Relaxed structures: Sr2Mg2SiGe

In Sr2Mg2SiGe, every Mg atom was replaced by Li or Cd. Each began in the structure of Sr2Mg2SiGe, and the atoms and the lattice relaxed within its symmetry.

Sr2Mg2SiGe (P4mm), relaxed in WC (GPAW):
{"group": "P4mm", "cell": {"a": 4.507, "c": 7.526}, "sites": [["Ge", "1a", 0, 0, 0.4378], ["Mg", "2c", 0, 0.5, 0.6616], ["Si", "1b", 0.5, 0.5, 0.8799], ["Sr", "1a", 0, 0, 0.0014], ["Sr", "1b", 0.5, 0.5, 0.3185]]}

Sr2Mg2SiGe (P4mm), relaxed in optPBE-vdW (VASP):
{"group": "P4mm", "cell": {"a": 4.55, "c": 7.595}, "sites": [["Ge", "1a", 0, 0, 0.4387], ["Mg", "2c", 0, 0.5, 0.6616], ["Si", "1b", 0.5, 0.5, 0.8792], ["Sr", "1a", 0, 0, 0.0011], ["Sr", "1b", 0.5, 0.5, 0.3186]]}

Sr2Mg2SiGe (P4mm), relaxed in LDA (SIESTA):
{"group": "P4mm", "cell": {"a": 4.459, "c": 7.449}, "sites": [["Ge", "1a", 0, 0, 0.4357], ["Mg", "2c", 0, 0.5, 0.6614], ["Si", "1b", 0.5, 0.5, 0.8822], ["Sr", "1a", 0, 0, 0.0013], ["Sr", "1b", 0.5, 0.5, 0.3188]]}

Sr2Li2SiGe (P4mm), relaxed in PBEsol (our DFT code):
{"group": "P4mm", "cell": {"a": 4.533, "c": 6.912}, "sites": [["Ge", "1a", 0, 0, 0.4596], ["Li", "2c", 0, 0.5, 0.6618], ["Si", "1b", 0.5, 0.5, 0.8586], ["Sr", "1a", 0, 0, 0.984], ["Sr", "1b", 0.5, 0.5, 0.3349]]}

Sr2Li2SiGe (P4mm), relaxed in WC (GPAW):
{"group": "P4mm", "cell": {"a": 4.547, "c": 6.955}, "sites": [["Ge", "1a", 0, 0, 0.4577], ["Li", "2c", 0, 0.5, 0.6619], ["Si", "1b", 0.5, 0.5, 0.8605], ["Sr", "1a", 0, 0, 0.9845], ["Sr", "1b", 0.5, 0.5, 0.3342]]}

Sr2Li2SiGe (P4mm), relaxed in optPBE-vdW (VASP):
{"group": "P4mm", "cell": {"a": 4.59, "c": 7.023}, "sites": [["Ge", "1a", 0, 0, 0.4576], ["Li", "2c", 0, 0.5, 0.6622], ["Si", "1b", 0.5, 0.5, 0.8604], ["Sr", "1a", 0, 0, 0.9836], ["Sr", "1b", 0.5, 0.5, 0.3347]]}

Sr2Li2SiGe (P4mm), relaxed in HSE06 (our DFT code):
{"group": "P4mm", "cell": {"a": 4.597, "c": 6.966}, "sites": [["Ge", "1a", 0, 0, 0.4611], ["Li", "2c", 0, 0.5, 0.6625], ["Si", "1b", 0.5, 0.5, 0.8569], ["Sr", "1a", 0, 0, 0.9809], ["Sr", "1b", 0.5, 0.5, 0.337]]}

Sr2Li2SiGe (P4mm), relaxed in LDA (SIESTA):
{"group": "P4mm", "cell": {"a": 4.477, "c": 6.84}, "sites": [["Ge", "1a", 0, 0, 0.4589], ["Li", "2c", 0, 0.5, 0.6612], ["Si", "1b", 0.5, 0.5, 0.8599], ["Sr", "1a", 0, 0, 0.9833], ["Sr", "1b", 0.5, 0.5, 0.3364]]}

Sr2Cd2SiGe (P4mm), relaxed in WC (GPAW):
{"group": "P4mm", "cell": {"a": 4.489, "c": 7.507}, "sites": [["Cd", "2c", 0, 0.5, 0.6628], ["Ge", "1a", 0, 0, 0.429], ["Si", "1b", 0.5, 0.5, 0.8855], ["Sr", "1a", 0, 0, 0.9918], ["Sr", "1b", 0.5, 0.5, 0.3289]]}

Sr2Cd2SiGe (P4mm), relaxed in optPBE-vdW (VASP):
{"group": "P4mm", "cell": {"a": 4.586, "c": 7.62}, "sites": [["Cd", "2c", 0, 0.5, 0.6628], ["Ge", "1a", 0, 0, 0.4236], ["Si", "1b", 0.5, 0.5, 0.8916], ["Sr", "1a", 0, 0, 0.991], ["Sr", "1b", 0.5, 0.5, 0.329]]}

Sr2Cd2SiGe (P4mm), relaxed in HSE06 (our DFT code):
{"group": "P4mm", "cell": {"a": 4.548, "c": 7.6}, "sites": [["Cd", "2c", 0, 0.5, 0.6626], ["Ge", "1a", 0, 0, 0.4297], ["Si", "1b", 0.5, 0.5, 0.8856], ["Sr", "1a", 0, 0, 0.9925], ["Sr", "1b", 0.5, 0.5, 0.3278]]}

Sr2Cd2SiGe (P4mm), held on the lattice of Sr2Mg2SiGe, relaxed in WC (GPAW):
{"group": "P4mm", "cell": {"a": 4.507, "c": 7.527}, "sites": [["Cd", "2c", 0, 0.5, 0.6628], ["Ge", "1a", 0, 0, 0.4295], ["Si", "1b", 0.5, 0.5, 0.8849], ["Sr", "1a", 0, 0, 0.991], ["Sr", "1b", 0.5, 0.5, 0.3297]]}

Sr2Cd2SiGe (P4mm), held on the lattice of Sr2Mg2SiGe, relaxed in optPBE-vdW (VASP):
{"group": "P4mm", "cell": {"a": 4.55, "c": 7.595}, "sites": [["Cd", "2c", 0, 0.5, 0.6628], ["Ge", "1a", 0, 0, 0.4229], ["Si", "1b", 0.5, 0.5, 0.8923], ["Sr", "1a", 0, 0, 0.9922], ["Sr", "1b", 0.5, 0.5, 0.3279]]}

Sr2Cd2SiGe (P4mm), held on the lattice of Sr2Mg2SiGe, relaxed in HSE06 (our DFT code):
{"group": "P4mm", "cell": {"a": 4.543, "c": 7.576}, "sites": [["Cd", "2c", 0, 0.5, 0.6626], ["Ge", "1a", 0, 0, 0.4295], ["Si", "1b", 0.5, 0.5, 0.8859], ["Sr", "1a", 0, 0, 0.9928], ["Sr", "1b", 0.5, 0.5, 0.3275]]}

Sr2Cd2SiGe (P4mm), held on the lattice of Sr2Mg2SiGe, relaxed in LDA (SIESTA):
{"group": "P4mm", "cell": {"a": 4.458, "c": 7.449}, "sites": [["Cd", "2c", 0, 0.5, 0.663], ["Ge", "1a", 0, 0, 0.4274], ["Si", "1b", 0.5, 0.5, 0.8864], ["Sr", "1a", 0, 0, 0.9905], ["Sr", "1b", 0.5, 0.5, 0.3304]]}
